Relaxed structures: AgInSe2

In AgInSe2, one In atom in 10 was replaced by P or Ir. All runs used one cell of 40 atoms, in which the atoms and the lattice relaxed.

AgInSe2 (I-42d), relaxed in B1WC (VASP):
{"group": "I-42d", "cell": {"a": 6.047, "c": 11.828}, "sites": [["Ag", "4a", 0, 0, 0], ["In", "4b", 0, 0, 0.5], ["Se", "8d", 0.2461, 0.25, 0.625]]}

P substituting for In in AgInSe2 (I-42d), 1 in 10, relaxed in r2SCAN (our DFT code):
{"group": "I-4", "cell": {"a": 13.741, "c": 11.836}, "sites": [["Ag", "2b", 0, 0, 0.5], ["Ag", "2c", 0, 0.5, 0.25], ["Ag", "8g", 0.0978, 0.1988, 0.7547], ["Ag", "8g", 0.1003, 0.701, 0.9987], ["In", "2d", 0, 0.5, 0.75], ["In", "8g", 0.0991, 0.7007, 0.5], ["In", "8g", 0.0998, 0.1997, 0.2487], ["P", "2a", 0, 0, 0], ["Se", "8g", 0.048, 0.3502, 0.6264], ["Se", "8g", 0.0489, 0.848, 0.3738], ["Se", "8g", 0.0511, 0.8573, 0.8803], ["Se", "8g", 0.0527, 0.349, 0.124], ["Se", "8g", 0.2468, 0.7518, 0.625]]}

P substituting for In in AgInSe2 (I-42d), 1 in 10, relaxed in PBEsol (our DFT code):
{"group": "I-4", "cell": {"a": 13.538, "c": 11.845}, "sites": [["Ag", "2b", 0, 0, 0.5], ["Ag", "2c", 0, 0.5, 0.25], ["Ag", "8g", 0.098, 0.1986, 0.7546], ["Ag", "8g", 0.1001, 0.7015, 0.9987], ["In", "2d", 0, 0.5, 0.75], ["In", "8g", 0.0987, 0.7006, 0.5002], ["In", "8g", 0.0998, 0.1998, 0.2486], ["P", "2a", 0, 0, 0], ["Se", "8g", 0.0495, 0.8555, 0.8806], ["Se", "8g", 0.05, 0.3504, 0.1239], ["Se", "8g", 0.0501, 0.8507, 0.3739], ["Se", "8g", 0.0512, 0.3488, 0.6266], ["Se", "8g", 0.2493, 0.7504, 0.6249]]}

P substituting for In in AgInSe2 (I-42d), 1 in 10, relaxed in HSE06 (VASP):
{"group": "I-4", "cell": {"a": 13.763, "c": 11.843}, "sites": [["Ag", "2b", 0, 0, 0.5], ["Ag", "2c", 0, 0.5, 0.25], ["Ag", "8g", 0.0981, 0.1989, 0.7538], ["Ag", "8g", 0.0998, 0.7014, 0.9988], ["In", "2d", 0, 0.5, 0.75], ["In", "8g", 0.0992, 0.7005, 0.5003], ["In", "8g", 0.0999, 0.2, 0.2491], ["P", "2a", 0, 0, 0], ["Se", "8g", 0.0471, 0.351, 0.6263], ["Se", "8g", 0.0483, 0.8466, 0.3741], ["Se", "8g", 0.0515, 0.8594, 0.8799], ["Se", "8g", 0.0538, 0.3485, 0.1242], ["Se", "8g", 0.2459, 0.7519, 0.625]]}

P substituting for In in AgInSe2 (I-42d), 1 in 10, relaxed in B1WC (VASP):
{"group": "I-4", "cell": {"a": 13.498, "c": 11.8}, "sites": [["Ag", "2b", 0, 0, 0.5], ["Ag", "2c", 0, 0.5, 0.25], ["Ag", "8g", 0.0975, 0.1981, 0.7551], ["Ag", "8g", 0.1007, 0.7014, 0.9991], ["In", "2d", 0, 0.5, 0.75], ["In", "8g", 0.0984, 0.7007, 0.5004], ["In", "8g", 0.0995, 0.2004, 0.2487], ["P", "2a", 0, 0, 0], ["Se", "8g", 0.0495, 0.8492, 0.3738], ["Se", "8g", 0.0499, 0.3494, 0.627], ["Se", "8g", 0.0506, 0.8577, 0.8812], ["Se", "8g", 0.0513, 0.3499, 0.1234], ["Se", "8g", 0.2475, 0.751, 0.6253]]}

Ir substituting for In in AgInSe2 (I-42d), 1 in 10, relaxed in r2SCAN (our DFT code):
{"group": "I-4", "cell": {"a": 13.773, "c": 11.656}, "sites": [["Ag", "2b", 0, 0, 0.5], ["Ag", "2c", 0, 0.5, 0.25], ["Ag", "8g", 0.0923, 0.197, 0.762], ["Ag", "8g", 0.103, 0.696, 0.0004], ["In", "2d", 0, 0.5, 0.75], ["In", "8g", 0.0984, 0.7037, 0.4985], ["In", "8g", 0.1007, 0.197, 0.2419], ["Ir", "2a", 0, 0, 0], ["Se", "8g", 0.0473, 0.347, 0.6296], ["Se", "8g", 0.0488, 0.85, 0.3686], ["Se", "8g", 0.0503, 0.8589, 0.8961], ["Se", "8g", 0.0532, 0.3502, 0.1223], ["Se", "8g", 0.2453, 0.7526, 0.6272]]}

Ir substituting for In in AgInSe2 (I-42d), 1 in 10, relaxed in PBEsol (our DFT code):
{"group": "I-4", "cell": {"a": 13.486, "c": 11.837}, "sites": [["Ag", "2b", 0, 0, 0.5], ["Ag", "2c", 0, 0.5, 0.25], ["Ag", "8g", 0.0951, 0.1989, 0.7575], ["Ag", "8g", 0.1001, 0.7013, 0.9961], ["In", "2d", 0, 0.5, 0.75], ["In", "8g", 0.0988, 0.7014, 0.4983], ["In", "8g", 0.1013, 0.1974, 0.2463], ["Ir", "2a", 0, 0, 0], ["Se", "8g", 0.046, 0.8607, 0.8891], ["Se", "8g", 0.049, 0.3501, 0.1233], ["Se", "8g", 0.0507, 0.8518, 0.3713], ["Se", "8g", 0.0513, 0.3472, 0.6279], ["Se", "8g", 0.2499, 0.7501, 0.624]]}

Ir substituting for In in AgInSe2 (I-42d), 1 in 10, relaxed in B1WC (VASP) (doubtful: the run may have ended in a false, metastable or unconverged electronic or spin state):
{"group": "I-4", "cell": {"a": 13.401, "c": 11.849}, "sites": [["Ag", "2b", 0, 0, 0.5], ["Ag", "2c", 0, 0.5, 0.25], ["Ag", "8g", 0.0957, 0.1999, 0.7556], ["Ag", "8g", 0.0992, 0.7047, 0.9954], ["In", "2d", 0, 0.5, 0.75], ["In", "8g", 0.0987, 0.6997, 0.4987], ["In", "8g", 0.1001, 0.1984, 0.2496], ["Ir", "2a", 0, 0, 0], ["Se", "8g", 0.047, 0.8637, 0.8845], ["Se", "8g", 0.0496, 0.3485, 0.1239], ["Se", "8g", 0.051, 0.8497, 0.3732], ["Se", "8g", 0.0511, 0.3494, 0.6263], ["Se", "8g", 0.2484, 0.75, 0.6241]]}

Ir substituting for In in AgInSe2 (I-42d), 1 in 10, relaxed in HSE06 (our DFT code) (doubtful: the run may have ended in a false, metastable or unconverged electronic or spin state):
{"group": "I-4", "cell": {"a": 13.757, "c": 11.803}, "sites": [["Ag", "2b", 0, 0, 0.5], ["Ag", "2c", 0, 0.5, 0.25], ["Ag", "8g", 0.095, 0.1979, 0.7582], ["Ag", "8g", 0.102, 0.6995, 0.9998], ["In", "2d", 0, 0.5, 0.75], ["In", "8g", 0.0979, 0.702, 0.4991], ["In", "8g", 0.0997, 0.1989, 0.2455], ["Ir", "2a", 0, 0, 0], ["Se", "8g", 0.0478, 0.3488, 0.6286], ["Se", "8g", 0.0487, 0.8482, 0.371], ["Se", "8g", 0.0494, 0.8635, 0.8913], ["Se", "8g", 0.0533, 0.3491, 0.1224], ["Se", "8g", 0.2445, 0.7522, 0.6262]]}
